Computed properties of CrMnS4 (Cmmm)

The starting structure is that of MnO2 (P4_2/mnm), with half of the Mn replaced by Cr and O replaced by S in one ordered arrangement.

Structure relaxed by PBE in the program VASP. Also run on that structure: PBEsol (GPAW). Relaxed separately: the machine-learned potential PET-OMat-S.

Computing times, on virtual CPUs of a shared server
Method | k-points | One run
PBE (VASP) | 6×6×10 | not given
PBEsol (GPAW) | 6×6×10 | 3.1 min on 4 CPUs
PET-OMat-S | n/a | under 1 s on 1 CPU
One run is the wall time to compute the 6-atom cell from scratch, at fixed geometry with those k-points, plus any analysis of its bands, orbitals and charges, which differs between methods.

A machine-learned potential finds that this structure, once disturbed, distorts and gains at least 113 meV per atom. The density of states is a broadened average over interpolated bands, and can be 20% or more from the value at the Fermi level itself. The formation energy's elemental references include antiferromagnetic fcc Mn and the S8 molecule. Bulk CrMnS4 was computed with parallel spins. At its relaxed geometry under PBE, the lower of two antiparallel starts ends about 85 meV per magnetic atom lower, so the moment, gap and stability given are not the ground state's.

Property | PBE | PET-OMat-S | PBEsol
Formation energy (eV/atom) | −0.392 | −0.411 | n/a
Spin moment per atom (μB) | 0.83 | n/a | 0.80
Volume per atom (Å³) | 17.44 | 17.55 | n/a
Density of states at E_F (states/eV per atom) | 0.65 | n/a | 0.75

It has no band gap in PBE, and the states at the Fermi level are mainly S p, Mn d and Cr d.

At 0 K, PET-OMat-S finds it unstable, with imaginary vibration at the zone centre (down to 160i cm⁻¹).

The crystal is orthorhombic (Cmmm). Its primitive cell in POSCAR format:
CrMnS4
1.0
3.9013 -3.8654 0
3.9013 3.8654 0
0 0 3.4702
S Cr Mn
4 1 1
Direct
0.6964 0.3036 0
0.1944 0.1944 0.5
0.3036 0.6964 0
0.8056 0.8056 0.5
0.5 0.5 0.5
0 0 0